Relaxed structures: Co3Ni5B4

Hydrostatic pressure was applied to Co3Ni5B4. The atoms and the lattice relaxed at each pressure.

Co3Ni5B4 (Amm2), at 2 GPa, spin-polarized, relaxed in PBE (VASP):
{"group": "Amm2", "cell": {"a": 4.223, "b": 7.014, "c": 7.021}, "sites": [["B", "8f", 0.2682, 0.2482, 0.7508], ["Co", "2b", 0.5, 0, 0.8309], ["Co", "4e", 0.5, 0.1633, 0.5003], ["Ni", "2a", 0, 0, 0.3297], ["Ni", "2a", 0, 0, 0.6713], ["Ni", "2b", 0.5, 0, 0.1641], ["Ni", "4d", 0, 0.1715, 0.0002]]}

Co3Ni5B4 (Amm2), at 4 GPa, spin-polarized, relaxed in PBE (VASP):
{"group": "Amm2", "cell": {"a": 4.21, "b": 6.998, "c": 7.005}, "sites": [["B", "8f", 0.2679, 0.2483, 0.7508], ["Co", "2b", 0.5, 0, 0.8311], ["Co", "4e", 0.5, 0.1632, 0.5003], ["Ni", "2a", 0, 0, 0.3299], ["Ni", "2a", 0, 0, 0.671], ["Ni", "2b", 0.5, 0, 0.1639], ["Ni", "4d", 0, 0.1712, 0.0002]]}

Co3Ni5B4 (Amm2), at 6 GPa, spin-polarized, relaxed in PBE (VASP):
{"group": "Amm2", "cell": {"a": 4.198, "b": 6.983, "c": 6.99}, "sites": [["B", "8f", 0.2676, 0.2483, 0.7508], ["Co", "2b", 0.5, 0, 0.8313], ["Co", "4e", 0.5, 0.1631, 0.5003], ["Ni", "2a", 0, 0, 0.3301], ["Ni", "2a", 0, 0, 0.6708], ["Ni", "2b", 0.5, 0, 0.1638], ["Ni", "4d", 0, 0.171, 0.0002]]}

Co3Ni5B4 (Amm2), at 8 GPa, spin-polarized, relaxed in PBE (VASP):
{"group": "Amm2", "cell": {"a": 4.187, "b": 6.969, "c": 6.975}, "sites": [["B", "8f", 0.2673, 0.2483, 0.7508], ["Co", "2b", 0.5, 0, 0.8315], ["Co", "4e", 0.5, 0.163, 0.5003], ["Ni", "2a", 0, 0, 0.3303], ["Ni", "2a", 0, 0, 0.6706], ["Ni", "2b", 0.5, 0, 0.1637], ["Ni", "4d", 0, 0.1708, 0.0002]]}
